Relaxed structures: In6TeS2Se3

Sheets with different numbers of layers were taken from layered In6TeS2Se3, stacked as in the bulk. Each sheet stands free in vacuum, and its atoms and in-plane lattice relaxed.

A sheet of In6TeS2Se3 (Cm), 1 layer, relaxed in r2SCAN+D3(BJ):
12
Lattice="10.5841 0.0015 0 -0.7654 3.9501 0 0 0 18.693" pbc="T T F"
Se 2.264 0.439 6.539
Se 5.369 3.089 6.606
S 9.095 1.762 6.798
In 3.041 2.638 7.798
In 0.014 0.003 7.868
In 6.857 1.329 7.911
In 3.024 2.635 10.584
In 0.113 0.022 10.652
In 6.795 1.317 10.703
S 2.362 0.458 11.711
Se 5.234 3.063 11.932
Te 9.146 1.772 12.198

A sheet of In6TeS2Se3 (Cm), 1 layer, relaxed in rVV10:
12
Lattice="10.7724 0.0012 0 -0.7791 4.0211 0 0 0 18.693" pbc="T T F"
Se 2.302 0.446 6.485
Se 5.467 3.145 6.554
S 9.255 1.793 6.758
In 0.013 0.002 7.846
In 3.096 2.686 7.772
In 6.98 1.352 7.891
In 3.078 2.682 10.604
In 0.114 0.022 10.676
In 6.918 1.34 10.729
S 2.402 0.465 11.75
Se 5.326 3.118 11.986
Te 9.311 1.804 12.25

A sheet of In6TeS2Se3 (Cm), 2 layers, relaxed in r2SCAN+D3(BJ):
24
Lattice="10.5901 0.0004 0 -0.7662 3.9544 0 0 0 27.1169" pbc="T T F"
Se 2.273 0.44 6.5
Se 5.358 3.09 6.551
S 9.1 1.763 6.755
In 0.019 0.004 7.819
In 6.852 1.328 7.846
In 3.04 2.641 7.766
In 0.123 0.024 10.599
In 6.782 1.314 10.633
In 3.02 2.637 10.558
S 2.362 0.458 11.69
Se 5.244 3.068 11.88
Te 9.135 1.77 12.111
Se 0.977 2.241 15.015
Se 4.839 0.938 15.073
S 7.794 3.562 15.289
In 2.518 0.488 16.269
In 9.313 1.804 16.341
In 5.547 3.126 16.384
In 2.495 0.483 19.056
In 9.41 1.823 19.123
In 5.495 3.116 19.175
S 1.068 2.258 20.182
Se 4.705 0.912 20.406
Te 7.853 3.573 20.662

A sheet of In6TeS2Se3 (Cm), 2 layers, relaxed in rVV10:
24
Lattice="10.793 -0.0011 0 -0.7814 4.0331 0 0 0 27.1169" pbc="T T F"
Se 2.319 0.449 6.488
Se 5.459 3.15 6.533
S 9.276 1.797 6.752
In 0.019 0.004 7.832
In 3.099 2.693 7.781
In 6.984 1.353 7.853
In 3.078 2.689 10.623
In 0.127 0.025 10.659
In 6.909 1.339 10.686
S 2.406 0.466 11.774
Se 5.347 3.128 11.968
Te 9.307 1.803 12.187
Se 0.992 2.284 14.922
Se 4.936 0.956 14.979
S 7.943 3.631 15.221
In 2.567 0.497 16.199
In 9.491 1.839 16.294
In 5.651 3.187 16.327
In 2.543 0.493 19.035
In 9.591 1.858 19.122
In 5.599 3.177 19.166
S 1.09 2.303 20.183
Se 4.792 0.928 20.421
Te 8.001 3.643 20.68
